Relaxed structures: Nb2MoRu4Ag

Superlattices of Nb2MoRu4Ag and Ti2MoRu4Ag were built with (001) interfaces. Each has n planes of Nb and then n of Ti, and n was varied. Each stands free: its atoms and lattice relaxed, so the two kinds of layer share one in-plane lattice. The two pure crystals are given unstrained, in the same structure.

Nb2MoRu4Ag (P4/mmm), relaxed in MS-PBEl (VASP):
{"group": "P4/mmm", "cell": {"a": 4.354, "c": 6.434}, "sites": [["Ag", "1c", 0.5, 0.5, 0], ["Mo", "1d", 0.5, 0.5, 0.5], ["Nb", "1a", 0, 0, 0], ["Nb", "1b", 0, 0, 0.5], ["Ru", "4i", 0, 0.5, 0.2608]]}

TiNbMoRu4Ag (P4/mmm), 1 + 1 superlattice, relaxed in PBEsol (GPAW):
{"group": "P4/mmm", "cell": {"a": 4.355, "c": 6.248}, "sites": [["Ag", "1c", 0.5, 0.5, 0], ["Mo", "1d", 0.5, 0.5, 0.5], ["Nb", "1b", 0, 0, 0.5], ["Ru", "4i", 0, 0.5, 0.2614], ["Ti", "1a", 0, 0, 0]]}

TiNbMoRu4Ag (P4/mmm), 1 + 1 superlattice, relaxed in MS-PBEl (VASP):
{"group": "P4/mmm", "cell": {"a": 4.384, "c": 6.279}, "sites": [["Ag", "1c", 0.5, 0.5, 0], ["Mo", "1d", 0.5, 0.5, 0.5], ["Nb", "1b", 0, 0, 0.5], ["Ru", "4i", 0, 0.5, 0.2627], ["Ti", "1a", 0, 0, 0]]}

TiNbMoRu4Ag (P4mm), 2 + 2 superlattice, relaxed in PBEsol (GPAW):
{"group": "P4mm", "cell": {"a": 4.335, "c": 12.578}, "sites": [["Ag", "1b", 0.5, 0.5, 0.0022], ["Ag", "1b", 0.5, 0.5, 0.4981], ["Mo", "1b", 0.5, 0.5, 0.2463], ["Mo", "1b", 0.5, 0.5, 0.753], ["Nb", "1a", 0, 0, 0.4966], ["Nb", "1a", 0, 0, 0.7529], ["Ru", "2c", 0, 0.5, 0.133], ["Ru", "2c", 0, 0.5, 0.3657], ["Ru", "2c", 0, 0.5, 0.6314], ["Ru", "2c", 0, 0.5, 0.8706], ["Ti", "1a", 0, 0, 0.0027], ["Ti", "1a", 0, 0, 0.2466]]}

TiNbMoRu4Ag (P4mm), 2 + 2 superlattice, relaxed in MS-PBEl (VASP):
{"group": "P4mm", "cell": {"a": 4.362, "c": 12.641}, "sites": [["Ag", "1b", 0.5, 0.5, 0.002], ["Ag", "1b", 0.5, 0.5, 0.4983], ["Mo", "1b", 0.5, 0.5, 0.2463], ["Mo", "1b", 0.5, 0.5, 0.7531], ["Nb", "1a", 0, 0, 0.4967], ["Nb", "1a", 0, 0, 0.7528], ["Ru", "2c", 0, 0.5, 0.1335], ["Ru", "2c", 0, 0.5, 0.3655], ["Ru", "2c", 0, 0.5, 0.6319], ["Ru", "2c", 0, 0.5, 0.8699], ["Ti", "1a", 0, 0, 0.0025], ["Ti", "1a", 0, 0, 0.2469]]}

Ti2MoRu4Ag (P4/mmm), relaxed in PBEsol (GPAW):
{"group": "P4/mmm", "cell": {"a": 4.311, "c": 6.241}, "sites": [["Ag", "1c", 0.5, 0.5, 0], ["Mo", "1d", 0.5, 0.5, 0.5], ["Ru", "4i", 0, 0.5, 0.2654], ["Ti", "1a", 0, 0, 0], ["Ti", "1b", 0, 0, 0.5]]}

Ti2MoRu4Ag (P4/mmm), relaxed in MS-PBEl (VASP):
{"group": "P4/mmm", "cell": {"a": 4.337, "c": 6.285}, "sites": [["Ag", "1c", 0.5, 0.5, 0], ["Mo", "1d", 0.5, 0.5, 0.5], ["Ru", "4i", 0, 0.5, 0.2663], ["Ti", "1a", 0, 0, 0], ["Ti", "1b", 0, 0, 0.5]]}
